Relaxed structures: Al2PSb

A uniaxial stress strained Al2PSb along [100]. Positive strain is tensile. Indices refer to the conventional cell of the ordered crystal (P-4m2). The atoms and the rest of the lattice relaxed, so that the only stress is the imposed one.

Al2PSb (P-4m2), relaxed in PBE+D3(BJ) (GPAW):
{"group": "P-4m2", "cell": {"a": 4.093, "c": 5.805}, "sites": [["Al", "2g", 0, 0.5, 0.2216], ["P", "1a", 0, 0, 0], ["Sb", "1c", 0.5, 0.5, 0.5]]}

Al2PSb (P-4m2), -2% uniaxial strain along [100], relaxed in PBEsol (Quantum ESPRESSO):
{"group": "Pmm2", "cell": {"a": 4.019, "b": 4.104, "c": 5.87}, "sites": [["Al", "1b", 0, 0.5, 0.2205], ["Al", "1c", 0.5, 0, 0.7764], ["P", "1a", 0, 0, 0.0015], ["Sb", "1d", 0.5, 0.5, 0.5016]]}

Al2PSb (P-4m2), -2% uniaxial strain along [100], relaxed in PBE+D3(BJ) (GPAW):
{"group": "Pmm2", "cell": {"a": 4.011, "b": 4.095, "c": 5.861}, "sites": [["Al", "1b", 0, 0.5, 0.2202], ["Al", "1c", 0.5, 0, 0.7766], ["P", "1a", 0, 0, 0.0016], ["Sb", "1d", 0.5, 0.5, 0.5017]]}

Al2PSb (P-4m2), -1% uniaxial strain along [100], relaxed in PBEsol (Quantum ESPRESSO):
{"group": "Pmm2", "cell": {"a": 4.06, "b": 4.102, "c": 5.842}, "sites": [["Al", "1b", 0, 0.5, 0.2212], ["Al", "1c", 0.5, 0, 0.7772], ["P", "1a", 0, 0, 0.0007], ["Sb", "1d", 0.5, 0.5, 0.5008]]}

Al2PSb (P-4m2), -1% uniaxial strain along [100], relaxed in PBE+D3(BJ) (GPAW):
{"group": "Pmm2", "cell": {"a": 4.052, "b": 4.094, "c": 5.833}, "sites": [["Al", "1b", 0, 0.5, 0.2209], ["Al", "1c", 0.5, 0, 0.7775], ["P", "1a", 0, 0, 0.0008], ["Sb", "1d", 0.5, 0.5, 0.5008]]}

Al2PSb (P-4m2), +1% uniaxial strain along [100], relaxed in PBEsol (Quantum ESPRESSO):
{"group": "Pmm2", "cell": {"a": 4.1, "b": 4.142, "c": 5.785}, "sites": [["Al", "1b", 0, 0.5, 0.221], ["Al", "1c", 0.5, 0, 0.7775], ["P", "1a", 0, 0, 0.0007], ["Sb", "1d", 0.5, 0.5, 0.5008]]}

Al2PSb (P-4m2), +1% uniaxial strain along [100], relaxed in PBE+D3(BJ) (GPAW):
{"group": "Pmm2", "cell": {"a": 4.092, "b": 4.134, "c": 5.775}, "sites": [["Al", "1b", 0, 0.5, 0.2207], ["Al", "1c", 0.5, 0, 0.7777], ["P", "1a", 0, 0, 0.0008], ["Sb", "1d", 0.5, 0.5, 0.5008]]}

Al2PSb (P-4m2), +2% uniaxial strain along [100], relaxed in PBEsol (Quantum ESPRESSO):
{"group": "Pmm2", "cell": {"a": 4.099, "b": 4.183, "c": 5.756}, "sites": [["Al", "1b", 0, 0.5, 0.2201], ["Al", "1c", 0.5, 0, 0.7768], ["P", "1a", 0, 0, 0.0014], ["Sb", "1d", 0.5, 0.5, 0.5016]]}

Al2PSb (P-4m2), +2% uniaxial strain along [100], relaxed in PBE+D3(BJ) (GPAW):
{"group": "Pmm2", "cell": {"a": 4.092, "b": 4.175, "c": 5.746}, "sites": [["Al", "1b", 0, 0.5, 0.2198], ["Al", "1c", 0.5, 0, 0.777], ["P", "1a", 0, 0, 0.0015], ["Sb", "1d", 0.5, 0.5, 0.5017]]}

Al2PSb (P-4m2), +2% uniaxial strain along [100], other dimensions held, relaxed in PBEsol (Quantum ESPRESSO):
{"group": "Pmm2", "cell": {"a": 4.101, "b": 4.183, "c": 5.814}, "sites": [["Al", "1b", 0, 0.5, 0.2206], ["Al", "1c", 0.5, 0, 0.7765], ["P", "1a", 0, 0, 0.0013], ["Sb", "1d", 0.5, 0.5, 0.5015]]}

Al2PSb (P-4m2), +2% uniaxial strain along [100], other dimensions held, relaxed in PBE+D3(BJ) (GPAW):
{"group": "Pmm2", "cell": {"a": 4.093, "b": 4.175, "c": 5.805}, "sites": [["Al", "1b", 0, 0.5, 0.2203], ["Al", "1c", 0.5, 0, 0.7767], ["P", "1a", 0, 0, 0.0014], ["Sb", "1d", 0.5, 0.5, 0.5016]]}
